Relaxed structures: CaHfCu4Al2

In CaHfCu4Al2, every Ca atom was replaced by Sr or Y. Each began in the structure of CaHfCu4Al2, and the atoms and the lattice relaxed within its symmetry.

CaHfCu4Al2 (P-6m2), relaxed in PBEsol (our DFT code):
{"group": "P-6m2", "cell": {"a": 4.218, "c": 8.38}, "sites": [["Al", "2i", "2/3", "1/3", 0.2865], ["Ca", "1a", 0, 0, 0], ["Cu", "2g", 0, 0, 0.3465], ["Cu", "2h", "1/3", "2/3", 0.1896], ["Hf", "1d", "1/3", "2/3", 0.5]]}

CaHfCu4Al2 (P-6m2), relaxed in rVV10 (VASP):
{"group": "P-6m2", "cell": {"a": 4.293, "c": 8.493}, "sites": [["Al", "2i", "2/3", "1/3", 0.2934], ["Ca", "1a", 0, 0, 0], ["Cu", "2g", 0, 0, 0.3453], ["Cu", "2h", "1/3", "2/3", 0.1847], ["Hf", "1d", "1/3", "2/3", 0.5]]}

CaHfCu4Al2 (P-6m2), relaxed in SOGGA11 (VASP):
{"group": "P-6m2", "cell": {"a": 4.325, "c": 8.955}, "sites": [["Al", "2i", "2/3", "1/3", 0.2876], ["Ca", "1a", 0, 0, 0], ["Cu", "2g", 0, 0, 0.3505], ["Cu", "2h", "1/3", "2/3", 0.2022], ["Hf", "1d", "1/3", "2/3", 0.5]]}

CaHfCu4Al2 (P-6m2), relaxed in r2SCAN+SOC (our DFT code):
{"group": "P-6m2", "cell": {"a": 4.231, "c": 8.496}, "sites": [["Al", "2i", "2/3", "1/3", 0.2901], ["Ca", "1a", 0, 0, 0], ["Cu", "2g", 0, 0, 0.3463], ["Cu", "2h", "1/3", "2/3", 0.193], ["Hf", "1d", "1/3", "2/3", 0.5]]}

SrHfCu4Al2 (P-6m2), relaxed in rVV10 (VASP):
{"group": "P-6m2", "cell": {"a": 4.317, "c": 9.013}, "sites": [["Al", "2i", "2/3", "1/3", 0.31], ["Cu", "2g", 0, 0, 0.3505], ["Cu", "2h", "1/3", "2/3", 0.2098], ["Hf", "1d", "1/3", "2/3", 0.5], ["Sr", "1a", 0, 0, 0]]}

SrHfCu4Al2 (P-6m2), relaxed in SOGGA11 (VASP):
{"group": "P-6m2", "cell": {"a": 4.342, "c": 9.557}, "sites": [["Al", "2i", "2/3", "1/3", 0.2994], ["Cu", "2g", 0, 0, 0.3579], ["Cu", "2h", "1/3", "2/3", 0.2246], ["Hf", "1d", "1/3", "2/3", 0.5], ["Sr", "1a", 0, 0, 0]]}

SrHfCu4Al2 (P-6m2), relaxed in r2SCAN+SOC (our DFT code):
{"group": "P-6m2", "cell": {"a": 4.259, "c": 9.002}, "sites": [["Al", "2i", "2/3", "1/3", 0.3071], ["Cu", "2g", 0, 0, 0.3514], ["Cu", "2h", "1/3", "2/3", 0.2164], ["Hf", "1d", "1/3", "2/3", 0.5], ["Sr", "1a", 0, 0, 0]]}

YHfCu4Al2 (P-6m2), relaxed in PBEsol (our DFT code):
{"group": "P-6m2", "cell": {"a": 4.229, "c": 8.139}, "sites": [["Al", "2i", "2/3", "1/3", 0.2803], ["Cu", "2g", 0, 0, 0.3447], ["Cu", "2h", "1/3", "2/3", 0.1768], ["Hf", "1d", "1/3", "2/3", 0.5], ["Y", "1a", 0, 0, 0]]}

YHfCu4Al2 (P-6m2), relaxed in rVV10 (VASP):
{"group": "P-6m2", "cell": {"a": 4.298, "c": 8.289}, "sites": [["Al", "2i", "2/3", "1/3", 0.2845], ["Cu", "2g", 0, 0, 0.3447], ["Cu", "2h", "1/3", "2/3", 0.1751], ["Hf", "1d", "1/3", "2/3", 0.5], ["Y", "1a", 0, 0, 0]]}

YHfCu4Al2 (P-6m2), relaxed in SOGGA11 (VASP):
{"group": "P-6m2", "cell": {"a": 4.346, "c": 8.461}, "sites": [["Al", "2i", "2/3", "1/3", 0.2834], ["Cu", "2g", 0, 0, 0.3453], ["Cu", "2h", "1/3", "2/3", 0.1787], ["Hf", "1d", "1/3", "2/3", 0.5], ["Y", "1a", 0, 0, 0]]}

YHfCu4Al2 (P-6m2), relaxed in r2SCAN+SOC (our DFT code):
{"group": "P-6m2", "cell": {"a": 4.246, "c": 8.219}, "sites": [["Al", "2i", "2/3", "1/3", 0.2853], ["Cu", "2g", 0, 0, 0.3444], ["Cu", "2h", "1/3", "2/3", 0.1792], ["Hf", "1d", "1/3", "2/3", 0.5], ["Y", "1a", 0, 0, 0]]}

YHfCu4Al2 (P-6m2), relaxed in HSE06 (our DFT code):
{"group": "P-6m2", "cell": {"a": 4.282, "c": 8.24}, "sites": [["Al", "2i", "2/3", "1/3", 0.288], ["Cu", "2g", 0, 0, 0.3444], ["Cu", "2h", "1/3", "2/3", 0.1766], ["Hf", "1d", "1/3", "2/3", 0.5], ["Y", "1a", 0, 0, 0]]}

SrHfCu4Al2 (P-6m2), held on the lattice of CaHfCu4Al2, relaxed in r2SCAN (our DFT code):
{"group": "P-6m2", "cell": {"a": 4.233, "c": 8.494}, "sites": [["Al", "2i", "2/3", "1/3", 0.3036], ["Cu", "2g", 0, 0, 0.3481], ["Cu", "2h", "1/3", "2/3", 0.2016], ["Hf", "1d", "1/3", "2/3", 0.5], ["Sr", "1a", 0, 0, 0]]}

SrHfCu4Al2 (P-6m2), held on the lattice of CaHfCu4Al2, relaxed in PBEsol (our DFT code):
{"group": "P-6m2", "cell": {"a": 4.218, "c": 8.38}, "sites": [["Al", "2i", "2/3", "1/3", 0.3001], ["Cu", "2g", 0, 0, 0.3483], ["Cu", "2h", "1/3", "2/3", 0.1982], ["Hf", "1d", "1/3", "2/3", 0.5], ["Sr", "1a", 0, 0, 0]]}

SrHfCu4Al2 (P-6m2), held on the lattice of CaHfCu4Al2, relaxed in rVV10 (VASP):
{"group": "P-6m2", "cell": {"a": 4.293, "c": 8.492}, "sites": [["Al", "2i", "2/3", "1/3", 0.3053], ["Cu", "2g", 0, 0, 0.3477], ["Cu", "2h", "1/3", "2/3", 0.195], ["Hf", "1d", "1/3", "2/3", 0.5], ["Sr", "1a", 0, 0, 0]]}

SrHfCu4Al2 (P-6m2), held on the lattice of CaHfCu4Al2, relaxed in SOGGA11 (VASP):
{"group": "P-6m2", "cell": {"a": 4.325, "c": 8.955}, "sites": [["Al", "2i", "2/3", "1/3", 0.3006], ["Cu", "2g", 0, 0, 0.352], ["Cu", "2h", "1/3", "2/3", 0.2101], ["Hf", "1d", "1/3", "2/3", 0.5], ["Sr", "1a", 0, 0, 0]]}

SrHfCu4Al2 (P-6m2), held on the lattice of CaHfCu4Al2, relaxed in r2SCAN+SOC (our DFT code):
{"group": "P-6m2", "cell": {"a": 4.231, "c": 8.496}, "sites": [["Al", "2i", "2/3", "1/3", 0.3036], ["Cu", "2g", 0, 0, 0.3482], ["Cu", "2h", "1/3", "2/3", 0.2019], ["Hf", "1d", "1/3", "2/3", 0.5], ["Sr", "1a", 0, 0, 0]]}

SrHfCu4Al2 (P-6m2), held on the lattice of CaHfCu4Al2, relaxed in HSE06 (our DFT code):
{"group": "P-6m2", "cell": {"a": 4.275, "c": 8.572}, "sites": [["Al", "2i", "2/3", "1/3", 0.3098], ["Cu", "2g", 0, 0, 0.348], ["Cu", "2h", "1/3", "2/3", 0.2004], ["Hf", "1d", "1/3", "2/3", 0.5], ["Sr", "1a", 0, 0, 0]]}
